Relaxed structures: TaN

One point defect at a time was put into TaN: N vacancy; Ta vacancy (3-fold site); Ta vacancy (6-fold site). The perfect cell has 36 atoms. Its lattice was held, and the atoms relaxed.

A neutral N vacancy in TaN (P-62m), 36-atom cell, relaxed in PBEsol (VASP):
35
Lattice="5.1837 0 5.7968 -2.5918 4.4892 5.7968 -2.5918 -4.4892 5.7968" pbc="T T T"
N -1.017 -1.758 2.884
Ta 0.018 0 2.887
N 2.054 0 2.949
N -1.017 1.758 2.884
N -1.021 -1.806 5.795
Ta -0.024 0 5.795
N 2.016 0 5.805
N -1.021 1.806 5.795
Ta -2.587 -1.504 7.234
Ta 2.589 -1.495 7.243
Ta -2.587 1.504 7.234
Ta 2.589 1.495 7.243
Ta -0.008 -3.009 7.264
Ta -0.008 3.009 7.264
N -3.127 0 8.639
N 1.582 -2.726 8.703
N -1.02 -1.773 8.703
Ta -0.02 0 8.697
N 2.022 0 8.698
N -1.02 1.773 8.703
N 1.582 2.726 8.703
Ta -2.606 -1.482 10.128
Ta 2.596 -1.502 10.141
Ta -2.606 1.482 10.128
Ta 2.596 1.502 10.141
Ta 0.002 -2.995 10.162
Ta 0.002 2.995 10.162
N 1.588 -2.763 11.593
N -1.055 -1.764 11.597
Ta -5.078 0 11.589
Ta -0.037 0 11.598
N 2.03 0 11.585
N -1.055 1.764 11.597
N 1.588 2.763 11.593
Ta 0.021 0 14.504

A neutral Ta vacancy (3-fold site) in TaN (P-62m), 36-atom cell, relaxed in PBEsol (VASP):
{"group": "R3m", "cell": {"a": 8.978, "c": 17.391}, "sites": [["N", "9b", 0.0674, 0.5337, 0.6667], ["N", "9b", 0.0696, 0.5348, 0.3335], ["N", "9b", 0.0712, 0.5356, 0.9998], ["N", "9b", 0.0717, 0.5358, 0.166], ["N", "9b", 0.0731, 0.5365, 0.8327], ["N", "9b", 0.0734, 0.5367, 0.5015], ["Ta", "3a", 0, 0, 0.1672], ["Ta", "3a", 0, 0, 0.3319], ["Ta", "3a", 0, 0, 0.5006], ["Ta", "3a", 0, 0, 0.6676], ["Ta", "3a", 0, 0, 0.8316], ["Ta", "18c", 0, 0.3349, 0.7493], ["Ta", "18c", 0.0001, 0.3346, 0.5841]]}

A neutral Ta vacancy (6-fold site) in TaN (P-62m), 36-atom cell, relaxed in PBEsol (VASP):
{"group": "R3", "cell": {"a": 8.978, "c": 17.391}, "sites": [["N", "9b", 0.0709, 0.2081, 0.498], ["N", "9b", 0.0719, 0.208, 0.6685], ["N", "9b", 0.0726, 0.2041, 0.3337], ["N", "9b", 0.0733, 0.2035, 0.1681], ["N", "9b", 0.0738, 0.2026, 0.8323], ["N", "9b", 0.0738, 0.202, 0.9994], ["Ta", "3a", 0, 0, 0.0837], ["Ta", "3a", 0, 0, 0.252], ["Ta", "3a", 0, 0, 0.4225], ["Ta", "3a", 0, 0, 0.7441], ["Ta", "3a", 0, 0, 0.9148], ["Ta", "9b", 0.0014, 0.664, 0.1658], ["Ta", "9b", 0.0018, 0.6706, 0.6675], ["Ta", "9b", 0.0028, 0.341, 0.2499], ["Ta", "9b", 0.0029, 0.336, 0.75]]}
